Relaxed structures: Ta6NbVC4

One point defect at a time was put into Ta6NbVC4: C vacancy (site 2 of 4); V-on-Nb antisite; V interstitial. The perfect cell has 48 atoms. Its lattice was held, and the atoms relaxed.

Ta6NbVC4 (P3m1), relaxed in r2SCAN:
{"group": "P3m1", "cell": {"a": 3.094, "c": 19.547}, "sites": [["C", "1c", "2/3", "1/3", 0.2489], ["C", "1c", "2/3", "1/3", 0.5027], ["C", "1c", "2/3", "1/3", 0.7565], ["C", "1c", "2/3", "1/3", 0.9956], ["Nb", "1a", 0, 0, 0.9306], ["Ta", "1a", 0, 0, 0.1845], ["Ta", "1a", 0, 0, 0.4382], ["Ta", "1a", 0, 0, 0.6921], ["Ta", "1b", "1/3", "2/3", 0.0594], ["Ta", "1b", "1/3", "2/3", 0.3133], ["Ta", "1b", "1/3", "2/3", 0.5672], ["V", "1b", "1/3", "2/3", 0.811]]}

A neutral C vacancy (site 2 of 4) in Ta6NbVC4 (P3m1), 48-atom cell, spin-polarized, relaxed in r2SCAN:
{"group": "P3m1", "cell": {"a": 6.188, "c": 19.547}, "sites": [["C", "1a", 0, 0, 0.0045], ["C", "1a", 0, 0, 0.4974], ["C", "1a", 0, 0, 0.7512], ["C", "3d", 0.0001, 0.5, 0.497], ["C", "3d", 0.0002, 0.5001, 0.7513], ["C", "3d", 0.0007, 0.5003, 0.0047], ["C", "3d", 0.0013, 0.5006, 0.2439], ["Nb", "1c", "2/3", "1/3", 0.0714], ["Nb", "3d", 0.1658, 0.3315, 0.07], ["Ta", "1b", "1/3", "2/3", 0.4319], ["Ta", "1b", "1/3", "2/3", 0.6867], ["Ta", "1b", "1/3", "2/3", 0.9405], ["Ta", "1c", "2/3", "1/3", 0.3078], ["Ta", "1c", "2/3", "1/3", 0.5618], ["Ta", "1c", "2/3", "1/3", 0.8158], ["Ta", "3d", 0.1666, 0.3333, 0.8159], ["Ta", "3d", 0.1669, 0.3338, 0.5617], ["Ta", "3d", 0.167, 0.334, 0.3077], ["Ta", "3d", 0.3326, 0.1663, 0.4325], ["Ta", "3d", 0.3334, 0.1667, 0.6866], ["Ta", "3d", 0.3337, 0.1669, 0.9407], ["V", "1b", "1/3", "2/3", 0.1901], ["V", "3d", 0.351, 0.1755, 0.1874]]}

A neutral C vacancy (site 2 of 4) in Ta6NbVC4 (P3m1), 48-atom cell, spin-polarized, relaxed in PBEsol:
{"group": "P3m1", "cell": {"a": 6.154, "c": 19.463}, "sites": [["C", "1b", "1/3", "2/3", 0.005], ["C", "1b", "1/3", "2/3", 0.4971], ["C", "1b", "1/3", "2/3", 0.7513], ["C", "3d", 0.3334, 0.1667, 0.7514], ["C", "3d", 0.3337, 0.1668, 0.4968], ["C", "3d", 0.3338, 0.1669, 0.0053], ["C", "3d", 0.334, 0.167, 0.2432], ["Nb", "1a", 0, 0, 0.0717], ["Nb", "3d", 0.0016, 0.5008, 0.0699], ["Ta", "1a", 0, 0, 0.307], ["Ta", "1a", 0, 0, 0.5614], ["Ta", "1a", 0, 0, 0.8158], ["Ta", "1c", "2/3", "1/3", 0.4318], ["Ta", "1c", "2/3", "1/3", 0.6869], ["Ta", "1c", "2/3", "1/3", 0.9412], ["Ta", "3d", 0, 0.5, 0.816], ["Ta", "3d", 0.1664, 0.3329, 0.9413], ["Ta", "3d", 0.1666, 0.3333, 0.6868], ["Ta", "3d", 0.167, 0.334, 0.4324], ["Ta", "3d", 0.5002, 0.0003, 0.5614], ["Ta", "3d", 0.5006, 0.0012, 0.3074], ["V", "1c", "2/3", "1/3", 0.1903], ["V", "3d", 0.1581, 0.3162, 0.1871]]}

A neutral V-on-Nb antisite in Ta6NbVC4 (P3m1), 48-atom cell, relaxed in r2SCAN:
{"group": "P3m1", "cell": {"a": 6.188, "c": 19.547}, "sites": [["C", "1b", "1/3", "2/3", 0.0051], ["C", "1b", "1/3", "2/3", 0.2419], ["C", "1b", "1/3", "2/3", 0.4971], ["C", "1b", "1/3", "2/3", 0.7517], ["C", "3d", 0.3273, 0.1637, 0.0065], ["C", "3d", 0.3331, 0.1666, 0.2425], ["C", "3d", 0.3332, 0.1666, 0.4971], ["C", "3d", 0.3335, 0.1668, 0.7517], ["Nb", "3d", 0.5003, 0.0005, 0.0701], ["Ta", "1a", 0, 0, 0.307], ["Ta", "1a", 0, 0, 0.5617], ["Ta", "1a", 0, 0, 0.8162], ["Ta", "1c", "2/3", "1/3", 0.4325], ["Ta", "1c", "2/3", "1/3", 0.6871], ["Ta", "1c", "2/3", "1/3", 0.9422], ["Ta", "3d", 0, 0.5, 0.8163], ["Ta", "3d", 0.0005, 0.5002, 0.3071], ["Ta", "3d", 0.1664, 0.3328, 0.9417], ["Ta", "3d", 0.1667, 0.3333, 0.6871], ["Ta", "3d", 0.1667, 0.3334, 0.4325], ["Ta", "3d", 0.5, 0.0001, 0.5617], ["V", "1a", 0, 0, 0.0639], ["V", "1c", "2/3", "1/3", 0.1885], ["V", "3d", 0.1661, 0.3321, 0.1874]]}

A neutral V-on-Nb antisite in Ta6NbVC4 (P3m1), 48-atom cell, relaxed in PBEsol:
{"group": "P3m1", "cell": {"a": 6.154, "c": 19.463}, "sites": [["C", "1b", "1/3", "2/3", 0.0055], ["C", "1b", "1/3", "2/3", 0.2417], ["C", "1b", "1/3", "2/3", 0.497], ["C", "1b", "1/3", "2/3", 0.7518], ["C", "3d", 0.3276, 0.1638, 0.0069], ["C", "3d", 0.3331, 0.1665, 0.2421], ["C", "3d", 0.3333, 0.1667, 0.497], ["C", "3d", 0.3334, 0.1667, 0.7518], ["Nb", "3d", 0.5002, 0.0004, 0.07], ["Ta", "1a", 0, 0, 0.3066], ["Ta", "1a", 0, 0, 0.5614], ["Ta", "1a", 0, 0, 0.8162], ["Ta", "1c", "2/3", "1/3", 0.4326], ["Ta", "1c", "2/3", "1/3", 0.6873], ["Ta", "1c", "2/3", "1/3", 0.9427], ["Ta", "3d", 0, 0.5, 0.5614], ["Ta", "3d", 0.0005, 0.5003, 0.3066], ["Ta", "3d", 0.1664, 0.3328, 0.9421], ["Ta", "3d", 0.1666, 0.3333, 0.4325], ["Ta", "3d", 0.1667, 0.3334, 0.6874], ["Ta", "3d", 0.5, 0.0001, 0.8163], ["V", "1a", 0, 0, 0.0639], ["V", "1c", "2/3", "1/3", 0.1886], ["V", "3d", 0.166, 0.3321, 0.1875]]}

A neutral V interstitial in Ta6NbVC4 (P3m1), 48-atom cell, relaxed in r2SCAN (doubtful: the result may have an error that comes from the set-up or the analysis):
{"group": "P3m1", "cell": {"a": 6.188, "c": 19.547}, "sites": [["C", "1c", "2/3", "1/3", 0.0036], ["C", "1c", "2/3", "1/3", 0.2459], ["C", "1c", "2/3", "1/3", 0.4999], ["C", "1c", "2/3", "1/3", 0.7505], ["C", "3d", 0.1635, 0.3269, 0.2497], ["C", "3d", 0.1666, 0.3332, 0.7508], ["C", "3d", 0.1667, 0.3334, 0.4996], ["C", "3d", 0.1704, 0.3408, 0.0002], ["Nb", "1b", "1/3", "2/3", 0.0682], ["Nb", "3d", 0.3161, 0.158, 0.0645], ["Ta", "1a", 0, 0, 0.4353], ["Ta", "1a", 0, 0, 0.6869], ["Ta", "1a", 0, 0, 0.9372], ["Ta", "1b", "1/3", "2/3", 0.3153], ["Ta", "1b", "1/3", "2/3", 0.5636], ["Ta", "1b", "1/3", "2/3", 0.8147], ["Ta", "3d", 0.0002, 0.5001, 0.6868], ["Ta", "3d", 0.3331, 0.1666, 0.5636], ["Ta", "3d", 0.3336, 0.1668, 0.8145], ["Ta", "3d", 0.3356, 0.1678, 0.3121], ["Ta", "3d", 0.5004, 0.0008, 0.436], ["Ta", "3d", 0.5011, 0.0023, 0.9385], ["V", "1a", 0, 0, 0.1915], ["V", "1c", "2/3", "1/3", 0.1384], ["V", "3d", 0.0304, 0.5152, 0.1963]]}

A neutral V interstitial in Ta6NbVC4 (P3m1), 48-atom cell, relaxed in PBEsol (doubtful: the result may have an error that comes from the set-up or the analysis):
{"group": "P3m1", "cell": {"a": 6.154, "c": 19.463}, "sites": [["C", "1c", "2/3", "1/3", 0.0038], ["C", "1c", "2/3", "1/3", 0.2456], ["C", "1c", "2/3", "1/3", 0.4999], ["C", "1c", "2/3", "1/3", 0.7506], ["C", "3d", 0.1635, 0.327, 0.2496], ["C", "3d", 0.1666, 0.3333, 0.4996], ["C", "3d", 0.1667, 0.3334, 0.7508], ["C", "3d", 0.1703, 0.3405, 0.0004], ["Nb", "1b", "1/3", "2/3", 0.0678], ["Nb", "3d", 0.3171, 0.1585, 0.0642], ["Ta", "1a", 0, 0, 0.4356], ["Ta", "1a", 0, 0, 0.6871], ["Ta", "1a", 0, 0, 0.9376], ["Ta", "1b", "1/3", "2/3", 0.3148], ["Ta", "1b", "1/3", "2/3", 0.5633], ["Ta", "1b", "1/3", "2/3", 0.8145], ["Ta", "3d", 0.0002, 0.5001, 0.6871], ["Ta", "3d", 0.3331, 0.1666, 0.5634], ["Ta", "3d", 0.3336, 0.1668, 0.8143], ["Ta", "3d", 0.3361, 0.168, 0.3118], ["Ta", "3d", 0.5004, 0.0009, 0.4362], ["Ta", "3d", 0.5013, 0.0026, 0.9388], ["V", "1a", 0, 0, 0.192], ["V", "1c", "2/3", "1/3", 0.1384], ["V", "3d", 0.0303, 0.5152, 0.1964]]}
